Trigonal Zn2Hg2STe3 from first principles

This crystal was modelled from Cd2Hg2STe3 (P3m1; itself made from CdTe by substitution) by replacing Cd by Zn.

Our DFT code relaxed the cell in r2SCAN, with our DFT code's soft PAW datasets, plane waves to 500 eV, Gaussian smearing of 0.02 eV. A copy was also relaxed with the hybrid HSE06 (our DFT code) and PBEsol (our DFT code).

Computing times, on virtual CPUs of a shared AMD EPYC server
Method | k-points | One run
r2SCAN (our DFT code) | 6×6×2 | 47 s on 1 CPU
PBEsol (our DFT code) | 6×6×2 | 27 s on 1 CPU
LAK (VASP) | 6×6×2 | not given
TM (VASP) | 6×6×2 | not given
HSE06 (our DFT code) | 4×4×1 | 71 s on 1 CPU
One run is the wall time to compute the 8-atom cell from scratch, at fixed geometry with those k-points, plus any analysis of its bands, orbitals and charges, which differs between methods. Semilocal runs correct the energies, forces and stresses of HSE06 (our DFT code) for a coarse k-mesh, and a single run's time leaves them out.

Spin-orbit coupling is left out of the properties listed below, though the crystal holds Hg and Te. The formation energy's elemental references include the S8 molecule. The HSE06 k-mesh is coarse, which can put its gap about 0.1 eV off.

data_Zn2Hg2STe3
_symmetry_space_group_name_H-M 'P3m1'
_symmetry_Int_Tables_number 156
_cell_length_a 4.36
_cell_length_b 4.36
_cell_length_c 14.364
_cell_angle_alpha 90
_cell_angle_beta 90
_cell_angle_gamma 120
loop_
_atom_site_label
_atom_site_fract_x
_atom_site_fract_y
_atom_site_fract_z
S1 0.3333 0.6667 0.9217
Zn1 0 0 0.513
Zn2 0.3333 0.6667 0.7597
Te1 0 0 0.173
Te2 0.3333 0.6667 0.452
Te3 0 0 0.6971
Hg1 0 0 0.9761
Hg2 0.3333 0.6667 0.2574

Property | r2SCAN | HSE06 | PBEsol
Band gap (eV) | 0.00 | 0.31 | 0.00
Formation energy (eV/atom) | −0.384 | −0.437 | −0.281
Volume per atom (Å³) | 29.56 | 29.68 | 28.80
Bulk modulus (GPa) | 48 | n/a | 49
Harmonic-mean electron mass (m_e) | n/a | 0.056 | n/a
Harmonic-mean hole mass (m_e) | n/a | 0.14 | n/a

It has no band gap in r2SCAN. The hybrid TPSSh in the program VASP has no result, as it failed a test of convergence.

At 0 K, PBEsol finds no imaginary vibration at the zone centre.